Relaxed structures from a DFT study of Ba on B's site in BN (P63/mmc)

They can include metastable forms and reference structures, such as a clean host or a free molecule. Learned potentials proposed many of the starting structures, and made any amorphous part.

A periodic cell (B47BaN48, atomic moments summing to 0.8 μB), relaxed in r2SCAN+rVV10:
96
Lattice="3.7508 -6.4965 6.5286 -7.5016 0 6.5286 -5.001 -8.662 0" pbc="T T T"
N 0.046 -1.435 1.149
N -2.49 -5.824 1.166
B -3.756 -5.071 1.208
B -1.24 -0.715 1.181
N -1.24 -3.619 1.419
B -2.491 -2.895 1.403
Ba -4.401 -7.59 2.841
N 1.25 -5.062 4.841
N -4.983 -2.917 4.836
B -4.999 -1.461 4.809
B -3.743 -12.285 4.906
N -2.501 -11.552 4.885
N -8.736 -9.398 4.874
B -8.741 -7.946 4.859
N 0.001 -7.233 4.912
B -7.49 -5.787 4.932
B 0.011 -5.787 4.913
B -6.238 -3.629 4.857
N -2.492 -2.902 4.943
N -4.997 -11.556 4.98
B -7.5 -10.117 4.962
B -2.489 -10.126 5.037
N -1.246 -9.396 4.968
N -7.469 -7.233 4.99
N -6.232 -5.075 5.029
N -1.248 -5.07 4.988
B -3.743 -3.626 4.955
B -1.244 -3.622 4.967
N -6.239 -9.391 5.127
B -1.233 -7.959 5.055
N -3.743 -5.076 5.136
B -4.995 -10.129 5.152
B -2.482 -5.785 5.165
N -3.742 -9.393 5.252
B -6.261 -7.952 5.275
N -2.492 -7.238 5.266
B -5.002 -5.772 5.292
B -3.726 -7.965 5.507
N -5 -7.227 5.498
N -10.978 -8.1 6.93
B -11.14 -9.453 7.42
B -9.893 -7.284 7.437
N -2.597 -14.461 7.766
N -1.279 -12.185 7.801
N 0.011 -10.115 7.94
N 1.261 -7.949 7.92
B -8.755 -5.072 7.94
B -7.488 -2.881 7.927
B -3.771 -13.711 7.953
N -3.769 -12.264 8.048
B -2.514 -11.541 7.98
N -9.975 -10.132 7.957
B -8.726 -9.404 8.049
N -8.726 -7.956 7.982
N -2.503 -10.095 8.15
B -1.239 -9.395 8.103
B 0.012 -7.225 8.081
N -7.506 -5.781 8.128
N -0.016 -5.783 8.112
N -6.252 -3.61 8.108
B -4.994 -2.902 8.146
N -6.255 -12.278 8.243
B -5.006 -11.552 8.198
N -7.494 -10.115 8.24
N -1.236 -7.951 8.196
B -7.496 -7.223 8.178
B -6.257 -5.053 8.216
B -1.256 -5.062 8.24
B -7.501 -11.561 8.267
N -5.001 -10.106 8.268
B -6.248 -9.387 8.292
B -3.748 -9.385 8.269
N -6.253 -7.942 8.317
N -3.747 -7.941 8.321
B -5.001 -7.217 8.348
B -2.486 -7.225 8.303
N -5.009 -5.774 8.328
N -2.503 -5.784 8.299
B -3.75 -5.061 8.335
N -3.752 -3.618 8.281
B -6.235 -12.296 11.313
N -4.976 -11.566 11.303
B -4.986 -10.124 11.295
N -6.242 -9.4 11.323
N -3.734 -9.412 11.283
B -3.729 -7.956 11.306
N -4.992 -7.234 11.345
N -6.215 -13.718 11.354
B -8.746 -12.304 11.408
N -7.491 -11.563 11.35
B -7.491 -10.128 11.375
B -6.238 -7.954 11.36
N -2.489 -7.258 11.354
B -4.977 -5.777 11.398
N -8.75 -13.724 11.455
B -7.477 -14.459 11.829

A periodic cell (B99BaN100, charge -1), relaxed in r2SCAN+rVV10:
200
Lattice="12.5026 0 0 6.2513 10.8276 0 0 0 13.0573" pbc="T T T"
N 1.511 0.576 0.41
B 2.581 1.405 0.928
B 7.579 10.062 0.927
N 11.15 0.664 1.162
N 2.502 2.869 1.175
N 12.504 3.01 1.165
B 13.728 3.652 1.196
N 6.271 9.399 1.173
B 17.456 10.111 1.192
N 3.762 0.723 1.441
B 9.995 1.417 1.365
B 3.735 3.598 1.43
B 11.276 3.633 1.367
N 13.768 5.092 1.428
B 6.256 7.966 1.428
N 8.76 9.378 1.44
N 16.229 9.357 1.424
N 8.717 0.72 1.528
N 10.007 2.888 1.488
N 3.748 5.049 1.531
N 11.24 5.089 1.529
B 12.502 5.787 1.535
B 15.004 5.788 1.524
N 5.006 7.228 1.528
B 16.245 7.938 1.522
B 10.009 10.105 1.504
B 14.995 10.106 1.533
B 4.998 1.449 1.579
B 7.491 1.445 1.62
N 4.996 2.892 1.554
N 7.499 2.892 1.633
B 6.25 3.613 1.608
B 8.767 3.604 1.594
N 6.249 5.059 1.605
N 8.749 5.059 1.633
B 4.998 5.78 1.566
B 7.501 5.781 1.609
B 9.999 5.788 1.622
N 7.498 7.228 1.553
N 15 7.223 1.615
B 8.749 7.945 1.581
B 13.749 7.946 1.641
N 6.239 0.726 1.675
N 9.995 7.232 1.681
N 12.499 7.23 1.658
B 11.249 7.946 1.674
N 11.248 9.39 1.672
N 13.744 9.387 1.656
B 12.499 10.111 1.671
Ba 12.87 1.254 2.712
B 6.254 0.719 4.911
N 7.507 1.441 4.921
B 5.003 2.885 4.928
B 7.504 2.885 4.909
N 6.252 3.606 4.881
B 3.752 5.05 4.905
B 6.253 5.051 4.87
B 8.754 5.051 4.91
N 5.001 5.774 4.87
N 7.504 5.774 4.882
N 10.006 5.77 4.923
N 15.003 5.769 4.907
B 5.003 7.218 4.905
B 7.504 7.217 4.929
B 10.005 7.216 4.912
B 12.505 7.215 4.895
B 15.005 7.216 4.88
N 11.255 7.937 4.903
N 13.756 7.937 4.88
N 16.257 7.942 4.907
B 11.256 9.381 4.925
B 13.757 9.382 4.895
N 12.505 10.103 4.904
B 8.755 0.719 4.99
N 4.999 1.441 4.952
N 3.748 3.604 4.969
N 8.757 3.605 4.951
B 11.255 5.051 4.991
B 13.754 5.051 4.989
N 12.505 5.768 4.952
N 6.254 7.944 4.971
N 8.753 7.942 4.953
B 16.255 9.383 4.988
N 10.003 10.104 5.016
N 15.009 10.105 4.951
B 3.757 0.718 5.064
N 10.008 1.441 5.136
B 2.509 2.888 5.134
B 10 2.888 5.082
N 11.256 3.605 5.137
N 13.752 3.603 5.146
B 6.254 9.375 5.136
B 8.757 9.379 5.064
N 17.508 10.109 5.146
N 2.502 1.44 5.225
N 7.505 10.105 5.227
B 11.241 0.717 5.321
B 12.5 2.899 5.321
B 1.264 0.714 5.413
N 12.499 1.445 5.483
B 6.247 3.615 8.143
N 3.746 5.059 8.144
N 6.247 5.059 8.122
B 4.996 5.781 8.135
B 7.497 5.782 8.142
N 4.997 7.225 8.144
N 14.998 7.225 8.145
N 3.747 0.728 8.233
N 6.248 0.728 8.164
N 8.747 0.728 8.209
B 4.997 1.449 8.19
B 7.498 1.45 8.179
N 2.496 2.895 8.244
N 4.996 2.894 8.157
N 7.498 2.894 8.155
N 9.997 2.894 8.236
B 3.745 3.615 8.188
B 8.748 3.616 8.185
N 8.748 5.06 8.153
N 11.247 5.061 8.206
N 13.748 5.06 8.198
B 9.997 5.782 8.177
B 12.498 5.781 8.194
B 14.998 5.781 8.165
N 7.497 7.226 8.156
N 9.999 7.226 8.162
N 12.499 7.225 8.157
B 6.247 7.948 8.188
B 8.748 7.948 8.191
B 11.249 7.947 8.17
B 13.748 7.947 8.157
B 16.249 7.947 8.167
N 6.247 9.39 8.245
N 8.748 9.39 8.235
N 11.249 9.391 8.175
N 13.749 9.39 8.157
N 16.249 9.39 8.199
B 9.998 10.112 8.226
B 12.499 10.112 8.17
B 14.999 10.112 8.197
N 1.246 0.728 8.308
N 11.246 0.728 8.3
B 2.496 1.45 8.292
B 9.997 1.45 8.267
B 12.498 1.45 8.338
N 12.498 2.896 8.299
B 11.248 3.617 8.265
B 13.748 3.617 8.268
B 7.498 10.113 8.295
B 17.499 10.112 8.268
B 3.746 0.73 11.33
B 6.257 0.72 11.349
N 5.013 1.442 11.297
N 10.003 1.442 11.34
B 2.507 2.876 11.321
B 5.007 2.885 11.304
N 3.762 3.61 11.274
N 6.258 3.606 11.336
N 11.252 3.607 11.342
N 13.759 3.607 11.346
B 3.757 5.048 11.314
B 6.257 5.048 11.335
N 5.007 5.77 11.319
N 7.506 5.768 11.338
N 15.009 5.771 11.335
B 5.008 7.214 11.313
B 7.505 7.213 11.309
N 6.255 7.929 11.276
N 8.758 7.93 11.306
N 16.258 7.935 11.333
B 6.264 9.383 11.321
B 8.742 9.383 11.335
N 17.507 10.101 11.343
B 8.763 0.721 11.361
B 11.273 0.731 11.42
N 7.507 1.441 11.355
N 2.52 1.453 11.361
B 7.508 2.884 11.356
B 10.009 2.882 11.361
B 12.504 2.863 11.422
N 8.754 3.606 11.358
B 8.757 5.047 11.357
B 11.257 5.042 11.361
B 13.758 5.04 11.354
N 10.006 5.769 11.354
N 12.507 5.771 11.363
B 10.005 7.213 11.352
B 12.507 7.213 11.387
B 15.01 7.213 11.36
N 11.256 7.937 11.383
N 13.758 7.936 11.389
B 11.251 9.384 11.381
B 13.759 9.382 11.387
B 16.265 9.385 11.351
N 7.502 10.083 11.365
N 10.005 10.103 11.363
N 12.507 10.103 11.382
N 15.007 10.102 11.363
N 12.5 1.444 11.461
B 1.263 0.715 11.852

A periodic cell (B99BaN100, charge +1, atomic moments summing to 1.6 μB), relaxed in r2SCAN+rVV10:
200
Lattice="12.5026 0 0 6.2513 10.8276 0 0 0 13.0573" pbc="T T T"
N 1.399 0.639 0.981
N 11.119 0.651 1.02
N 12.5 3.029 1.067
B 2.543 1.448 1.186
B 9.964 1.448 1.207
B 11.231 3.636 1.226
B 13.77 3.636 1.215
B 7.521 10.069 1.175
B 17.484 10.077 1.184
N 2.508 2.89 1.317
N 9.991 2.892 1.329
N 6.251 9.38 1.301
N 3.77 0.718 1.448
N 8.764 9.369 1.441
N 16.24 9.371 1.436
N 8.732 0.719 1.454
B 3.754 3.612 1.516
B 8.745 3.612 1.525
N 11.244 5.068 1.466
N 13.758 5.067 1.457
B 12.501 5.781 1.515
B 6.25 7.938 1.505
B 10.01 10.101 1.502
B 14.994 10.102 1.501
N 6.25 0.721 1.64
B 5.008 1.447 1.575
B 7.493 1.447 1.576
N 4.999 2.889 1.599
N 7.5 2.889 1.604
B 6.25 3.612 1.634
N 3.751 5.052 1.595
N 8.749 5.053 1.605
B 5.001 5.775 1.626
B 7.498 5.775 1.632
B 9.995 5.779 1.58
B 15.007 5.778 1.569
N 5.002 7.22 1.587
N 7.498 7.22 1.592
N 10.001 7.218 1.639
N 12.502 7.218 1.636
N 15.002 7.218 1.628
B 8.753 7.932 1.566
B 11.252 7.939 1.638
B 13.751 7.94 1.632
B 16.251 7.934 1.559
N 11.252 9.383 1.636
N 13.751 9.383 1.63
B 12.502 10.105 1.637
N 6.25 5.055 1.653
Ba 12.53 1.381 3.019
B 6.253 0.72 4.923
N 7.509 1.442 4.949
B 7.504 2.886 4.948
N 6.253 3.607 4.904
B 3.751 5.052 4.947
B 6.253 5.053 4.903
B 8.755 5.052 4.946
N 5.001 5.775 4.904
N 7.505 5.776 4.903
N 10.008 5.77 4.944
N 15.001 5.77 4.945
B 10.005 7.219 4.92
B 12.505 7.218 4.915
B 15.004 7.219 4.919
N 11.254 7.94 4.9
N 13.755 7.94 4.899
N 16.257 7.946 4.949
B 11.254 9.383 4.921
B 13.755 9.383 4.918
N 12.504 10.105 4.902
N 4.997 1.442 4.952
B 5.002 2.886 4.95
N 3.745 3.605 5.002
N 8.761 3.605 4.997
B 11.256 5.054 5.049
B 13.753 5.054 5.05
N 12.504 5.77 4.991
B 5.002 7.22 4.952
B 7.504 7.22 4.953
N 6.253 7.948 5.008
N 8.752 7.946 4.953
N 10 10.107 5.003
N 15.009 10.108 4.997
B 3.754 0.719 5.064
B 8.753 0.719 5.057
B 8.757 9.384 5.066
B 16.253 9.384 5.059
N 2.495 1.44 5.249
N 10.011 1.441 5.24
B 2.51 2.891 5.19
B 9.997 2.891 5.183
N 11.26 3.604 5.231
N 13.748 3.603 5.234
B 6.253 9.374 5.201
N 17.507 10.114 5.246
N 7.502 10.114 5.255
B 1.272 0.712 5.514
B 11.233 0.712 5.503
B 12.504 2.91 5.489
N 12.503 1.445 5.66
N 3.749 0.722 8.235
N 6.248 0.722 8.186
N 8.748 0.722 8.233
B 5 1.444 8.206
B 7.497 1.444 8.204
N 4.998 2.888 8.192
N 7.498 2.887 8.19
B 3.749 3.611 8.217
B 6.248 3.61 8.181
B 8.746 3.61 8.215
N 3.748 5.053 8.189
N 6.248 5.053 8.167
N 8.749 5.053 8.189
N 11.249 5.054 8.232
N 13.75 5.054 8.232
B 4.998 5.775 8.178
B 7.498 5.774 8.18
B 9.998 5.776 8.204
B 12.499 5.776 8.221
B 15.001 5.776 8.202
N 4.998 7.219 8.187
N 7.499 7.218 8.192
N 9.999 7.218 8.185
N 12.499 7.218 8.183
N 15 7.218 8.181
B 6.248 7.938 8.215
B 8.749 7.939 8.205
B 11.249 7.94 8.185
B 13.749 7.94 8.183
B 16.249 7.939 8.201
N 8.75 9.383 8.235
N 11.25 9.384 8.184
N 13.749 9.384 8.182
N 16.249 9.383 8.23
B 10.001 10.105 8.223
B 12.499 10.106 8.186
B 14.998 10.105 8.22
N 1.25 0.72 8.31
N 11.247 0.72 8.309
B 2.502 1.444 8.287
B 9.995 1.444 8.284
B 12.499 1.444 8.335
N 2.499 2.888 8.262
N 9.998 2.888 8.259
N 12.5 2.89 8.313
B 11.247 3.613 8.285
B 13.752 3.613 8.286
N 6.248 9.383 8.259
B 7.5 10.101 8.286
B 17.498 10.102 8.283
B 1.251 0.722 11.29
B 3.755 0.721 11.34
B 8.754 0.721 11.347
B 11.258 0.722 11.295
N 2.506 1.444 11.293
N 10.003 1.443 11.301
N 12.506 1.442 11.257
B 2.505 2.887 11.312
B 10.004 2.887 11.317
B 12.505 2.883 11.301
N 11.254 3.609 11.311
N 13.757 3.609 11.309
B 6.254 9.38 11.305
B 8.755 9.382 11.34
B 16.256 9.382 11.344
N 7.505 10.101 11.291
N 17.506 10.101 11.297
B 6.254 0.721 11.389
N 5.005 1.443 11.373
N 7.504 1.443 11.378
B 5.005 2.887 11.375
B 7.504 2.887 11.378
N 3.755 3.608 11.357
N 6.254 3.608 11.398
N 8.753 3.608 11.361
B 3.754 5.052 11.379
B 6.254 5.051 11.397
B 8.754 5.052 11.379
B 11.255 5.052 11.356
B 13.757 5.052 11.355
N 5.004 5.773 11.398
N 7.504 5.773 11.398
N 10.005 5.774 11.384
N 12.506 5.773 11.378
N 15.007 5.774 11.383
B 5.004 7.216 11.374
B 7.505 7.216 11.374
B 10.005 7.217 11.393
B 12.506 7.217 11.406
B 15.006 7.217 11.393
N 6.254 7.937 11.351
N 8.755 7.938 11.375
N 11.255 7.939 11.414
N 13.756 7.939 11.413
N 16.256 7.938 11.375
B 11.255 9.383 11.401
B 13.756 9.383 11.401
N 10.005 10.104 11.366
N 12.505 10.104 11.411
N 15.006 10.104 11.368

A periodic cell (B47BaN48, charge +1, net moment 2 μB), relaxed in HSE06:
96
Lattice="3.7508 -6.4965 6.5286 -7.5016 0 6.5286 -5.001 -8.662 0" pbc="T T T"
N -3.571 -8.034 0.988
B -1.273 -0.744 1.189
B -3.747 -5.029 1.259
N 0 -1.439 1.313
N -2.5 -5.772 1.36
B -1.253 -5.049 1.544
N -3.751 -3.596 1.468
N -1.25 -3.605 1.537
B -2.501 -2.887 1.487
B -0.002 -2.883 1.513
Ba -4.975 -7.326 3.003
B -3.755 -12.265 4.843
N -2.508 -11.536 4.82
N 1.241 -5.045 4.784
N -5.007 -11.538 4.944
N -8.748 -9.382 4.924
N -1.254 -9.38 4.916
B -8.749 -7.941 4.938
N -0.01 -7.217 4.87
B -0.005 -5.772 4.869
N -4.999 -2.89 4.939
B -5.002 -1.443 4.854
B -7.508 -10.104 5.026
B -2.499 -10.103 4.963
B -1.25 -7.942 4.99
N -1.26 -5.052 4.961
B -6.248 -3.609 4.97
B -3.755 -3.606 5.03
B -1.256 -3.606 4.962
N -2.504 -2.885 4.983
B -5.004 -10.113 5.136
N -7.49 -7.221 5.144
B -7.505 -5.77 5.087
B -2.495 -5.769 5.147
N -6.252 -9.375 5.197
N -3.754 -9.373 5.173
N -2.509 -7.221 5.192
N -6.242 -5.059 5.16
N -3.757 -5.057 5.197
B -6.275 -7.948 5.438
B -5.003 -5.752 5.433
B -3.73 -7.952 5.454
N -5.004 -7.217 5.616
N -2.652 -14.502 7.549
N -1.264 -12.138 7.645
B -11.224 -9.427 7.732
B -3.802 -13.705 7.771
B -2.523 -11.518 7.828
B -9.947 -7.212 7.773
N -3.765 -12.264 7.915
N -9.989 -10.123 8.014
N 1.236 -7.946 7.953
B -0.011 -7.216 8.036
N -0.029 -5.773 8.007
B -5.009 -11.547 8.12
N -2.514 -10.09 8.078
B -8.745 -9.387 8.099
B -1.255 -9.379 8.08
N -8.731 -7.941 8.061
N -6.256 -12.27 8.175
B -7.504 -11.549 8.219
N -7.504 -10.106 8.221
N -5.004 -10.107 8.232
B -3.757 -9.379 8.226
N -1.252 -7.939 8.165
B -7.497 -7.212 8.217
N -7.51 -5.768 8.204
N -2.51 -5.775 8.247
B -1.267 -5.05 8.153
N -6.26 -3.603 8.164
N -3.754 -3.609 8.231
B -5 -2.896 8.151
B -6.255 -9.386 8.274
N -6.256 -7.941 8.309
N -3.753 -7.937 8.304
B -5.005 -7.214 8.327
B -2.499 -7.218 8.253
N -5.01 -5.769 8.307
B -6.26 -5.045 8.251
B -3.756 -5.05 8.283
N -8.75 -13.711 11.248
B -7.499 -14.433 11.287
N -6.235 -13.714 11.317
B -8.753 -12.269 11.305
B -6.245 -12.271 11.338
N -7.496 -11.548 11.307
N -6.248 -9.385 11.346
B -6.254 -7.94 11.337
B -3.749 -7.943 11.304
N -5.002 -7.22 11.29
N -2.496 -7.221 11.292
B -5 -5.77 11.292
N -4.988 -11.554 11.42
B -7.5 -10.106 11.357
B -4.997 -10.108 11.375
N -3.743 -9.391 11.376

A periodic cell (B47BaN48, charge -1), relaxed in HSE06:
96
Lattice="3.7508 -6.4965 6.5286 -7.5016 0 6.5286 -5.001 -8.662 0" pbc="T T T"
N -2.489 -5.812 1.224
B -3.768 -5.024 1.244
N 0.035 -1.443 1.208
B -1.288 -0.727 1.219
N -2.51 -1.473 1.444
N -3.733 -3.591 1.461
N -1.237 -3.621 1.477
B -2.495 -2.894 1.457
Ba -4.618 -7.469 2.718
B -3.74 -12.287 4.909
N -2.499 -11.557 4.889
N -8.739 -9.399 4.906
N -1.239 -9.4 4.942
B -8.745 -7.946 4.905
N 0.007 -7.235 4.902
B -7.487 -5.788 4.949
B 0.016 -5.789 4.91
N 1.253 -5.063 4.861
B -6.235 -3.628 4.877
B -1.243 -3.623 4.948
N -4.983 -2.914 4.861
N -2.491 -2.902 4.935
B -5.004 -1.458 4.857
N -4.997 -11.558 4.952
B -7.502 -10.117 4.964
B -2.484 -10.129 4.999
B -1.23 -7.963 5.009
N -7.47 -7.234 4.995
N -6.228 -5.075 5.023
N -1.245 -5.069 4.958
B -3.742 -3.624 4.951
B -4.994 -10.128 5.094
N -6.24 -9.394 5.094
B -2.481 -5.788 5.105
N -3.739 -5.074 5.1
N -3.741 -9.396 5.154
B -6.255 -7.956 5.234
N -2.488 -7.237 5.17
B -4.993 -5.776 5.248
B -3.727 -7.964 5.35
N -4.995 -7.23 5.422
N -10.968 -8.107 6.98
B -11.156 -9.452 7.491
B -9.902 -7.273 7.504
N -2.606 -14.508 7.712
N -1.244 -12.151 7.743
B -3.757 -13.754 7.926
B -2.473 -11.531 7.946
N -9.972 -10.137 7.985
N -8.717 -7.958 8.002
B -8.755 -5.073 7.98
B -7.488 -2.881 7.969
N -3.738 -12.283 8.052
N -2.506 -10.08 8.119
B -8.724 -9.406 8.057
B -1.242 -9.383 8.104
B 0.001 -7.228 8.087
N -7.5 -5.785 8.136
N -0.029 -5.788 8.095
N -6.245 -3.614 8.12
N -6.242 -12.281 8.222
B -7.487 -11.565 8.247
B -4.975 -11.571 8.182
N -7.487 -10.119 8.219
N -4.992 -10.116 8.239
B -3.744 -9.382 8.233
N -1.251 -7.942 8.193
B -7.489 -7.228 8.171
B -6.255 -5.054 8.208
B -1.255 -5.066 8.215
B -4.987 -2.904 8.151
B -6.237 -9.397 8.262
N -6.245 -7.95 8.283
N -3.752 -7.938 8.29
B -4.999 -7.218 8.31
B -2.495 -7.221 8.275
N -5.007 -5.775 8.296
N -2.508 -5.78 8.271
B -3.749 -5.06 8.305
N -3.742 -3.619 8.258
N -4.973 -11.567 11.341
B -4.982 -10.126 11.326
N -6.236 -9.403 11.344
N -3.731 -9.412 11.319
N -6.216 -13.719 11.422
B -6.232 -12.298 11.368
N -7.486 -11.566 11.384
B -7.485 -10.133 11.391
B -6.232 -7.956 11.378
B -3.728 -7.956 11.357
N -2.49 -7.256 11.418
N -4.989 -7.237 11.378
N -8.748 -13.725 11.515
B -8.742 -12.307 11.468
B -4.974 -5.778 11.464
B -7.478 -14.458 11.907

A periodic cell (B47BaN48, net moment 1 μB), relaxed in HSE06:
96
Lattice="3.7508 -6.4965 6.5286 -7.5016 0 6.5286 -5.001 -8.662 0" pbc="T T T"
N -2.493 -5.823 1.187
B -3.761 -5.071 1.241
N 0.042 -1.435 1.172
B -1.242 -0.712 1.218
N -1.242 -3.618 1.433
B -2.494 -2.894 1.42
Ba -4.382 -7.597 2.841
N -4.986 -2.914 4.842
B -5.003 -1.459 4.828
B -3.745 -12.284 4.927
N -2.502 -11.553 4.911
N -8.74 -9.397 4.88
B -8.743 -7.944 4.875
N 0.001 -7.233 4.923
B -7.491 -5.786 4.933
B 0.01 -5.787 4.927
N 1.249 -5.061 4.869
B -6.239 -3.627 4.862
B -3.744 -3.623 4.944
N -2.493 -2.9 4.936
N -4.999 -11.555 4.983
B -7.503 -10.116 4.953
B -2.488 -10.126 5.042
N -1.245 -9.396 4.975
N -7.472 -7.231 4.981
N -6.233 -5.073 5.012
N -1.248 -5.068 4.987
B -1.246 -3.621 4.966
B -4.998 -10.127 5.133
N -6.241 -9.391 5.097
B -1.234 -7.959 5.052
B -2.485 -5.783 5.141
N -3.744 -5.074 5.105
N -3.744 -9.392 5.225
B -6.261 -7.952 5.236
N -2.495 -7.236 5.234
B -5.001 -5.771 5.251
N -5.001 -7.225 5.444
B -3.73 -7.962 5.459
N -10.981 -8.1 6.949
B -11.143 -9.458 7.423
B -9.89 -7.281 7.437
N -2.595 -14.459 7.828
N -1.28 -12.191 7.855
N -9.974 -10.134 7.941
N 1.262 -7.949 7.946
B -8.755 -5.072 7.944
B -7.489 -2.883 7.933
B -3.773 -13.71 7.991
B -2.514 -11.54 8.011
N 0.01 -10.117 7.961
B -8.724 -9.406 8.024
N -8.721 -7.958 7.96
N -3.769 -12.263 8.074
B -1.241 -9.394 8.106
B 0.011 -7.224 8.09
N -7.506 -5.782 8.111
N -0.017 -5.782 8.127
N -6.25 -3.61 8.094
B -4.991 -2.903 8.126
N -6.256 -12.276 8.238
B -7.501 -11.56 8.248
B -5.006 -11.552 8.199
N -7.493 -10.115 8.213
N -2.505 -10.094 8.151
N -1.238 -7.95 8.188
B -7.492 -7.224 8.15
B -6.258 -5.053 8.191
B -1.257 -5.06 8.234
N -5.002 -10.106 8.254
B -6.247 -9.387 8.265
B -3.75 -9.383 8.252
N -6.25 -7.941 8.281
N -3.748 -7.939 8.289
B -5 -7.216 8.312
B -2.488 -7.223 8.278
N -5.01 -5.774 8.293
N -2.503 -5.783 8.276
B -3.75 -5.062 8.303
N -3.751 -3.62 8.255
B -6.236 -12.295 11.347
N -4.978 -11.564 11.328
B -4.987 -10.123 11.317
N -6.242 -9.399 11.345
N -3.736 -9.409 11.305
B -3.731 -7.955 11.335
N -6.218 -13.717 11.393
B -8.747 -12.303 11.441
N -7.492 -11.563 11.382
B -7.49 -10.128 11.398
B -6.238 -7.953 11.38
N -2.491 -7.256 11.388
N -4.993 -7.233 11.371
B -4.979 -5.776 11.428
N -8.753 -13.723 11.49
B -7.479 -14.458 11.858

A periodic cell (B47BaN48, charge +3), relaxed in HSE06:
96
Lattice="3.7508 -6.4965 6.5286 -7.5016 0 6.5286 -5.001 -8.662 0" pbc="T T T"
N -3.601 -8.051 1.094
B -3.731 -5.031 1.121
B -1.244 -0.75 1.193
N -2.504 -5.787 1.271
N 0.005 -1.471 1.257
B -2.49 -2.894 1.435
B -1.257 -5.062 1.499
N -1.256 -3.62 1.499
B -0.003 -2.904 1.484
Ba -4.81 -7.015 3.063
B -3.758 -12.266 4.841
N -2.513 -11.537 4.789
N 1.242 -5.051 4.824
N -5.009 -11.542 4.942
B -2.507 -10.103 4.936
N -8.746 -9.386 4.921
N -1.259 -9.381 4.898
B -8.745 -7.944 4.932
N -0.011 -7.219 4.897
B -0.008 -5.775 4.909
B -4.998 -1.452 4.864
B -7.505 -10.109 5.023
B -1.254 -7.944 5.006
N -1.261 -5.056 5.014
B -6.25 -3.611 4.998
B -1.255 -3.611 4.987
N -5 -2.896 4.962
N -2.506 -2.891 5.006
B -5.005 -10.112 5.116
N -7.491 -7.222 5.13
B -7.507 -5.774 5.089
B -3.757 -3.609 5.076
N -6.254 -9.379 5.183
N -3.756 -9.375 5.162
N -2.509 -7.224 5.235
B -2.494 -5.771 5.215
N -6.248 -5.059 5.209
N -3.759 -5.058 5.277
B -6.274 -7.955 5.409
B -3.736 -7.963 5.471
B -5.011 -5.752 5.507
N -5.01 -7.226 5.631
N -1.29 -12.06 7.503
B -11.222 -9.457 7.692
B -9.944 -7.236 7.691
N -2.622 -14.484 7.775
B -3.802 -13.69 7.812
B -2.559 -11.498 7.753
N -3.78 -12.25 7.891
N -0.006 -10.09 7.89
N 1.243 -7.943 7.919
N -9.983 -10.146 7.96
N -2.514 -10.076 8.035
B -1.255 -9.372 8.025
N -8.726 -7.956 7.981
B -0.007 -7.217 8.036
N -0.024 -5.774 8.021
B -5.022 -11.536 8.119
B -8.744 -9.403 8.054
N -6.26 -12.271 8.194
B -7.512 -11.557 8.231
N -7.508 -10.112 8.21
N -5.008 -10.103 8.235
B -3.766 -9.376 8.227
N -1.248 -7.936 8.158
B -7.498 -7.22 8.192
N -7.519 -5.78 8.193
B -1.266 -5.048 8.176
N -6.263 -3.616 8.173
B -5.004 -2.913 8.163
B -6.257 -9.385 8.271
N -6.26 -7.944 8.316
N -3.754 -7.94 8.33
B -2.502 -7.219 8.273
N -5.014 -5.775 8.341
N -2.506 -5.778 8.284
B -6.264 -5.056 8.267
B -3.758 -5.056 8.322
N -3.757 -3.618 8.265
B -5.008 -7.22 8.351
B -7.502 -14.44 11.294
N -8.751 -13.714 11.261
N -6.238 -13.718 11.334
B -8.759 -12.27 11.283
B -6.243 -12.272 11.321
N -7.497 -11.55 11.278
B -7.505 -10.105 11.33
N -6.252 -9.388 11.334
B -3.751 -7.948 11.321
N -5.003 -7.222 11.326
N -2.496 -7.227 11.312
B -5.001 -5.774 11.306
N -4.989 -11.555 11.405
B -4.997 -10.11 11.365
N -3.744 -9.395 11.381
B -6.256 -7.942 11.351
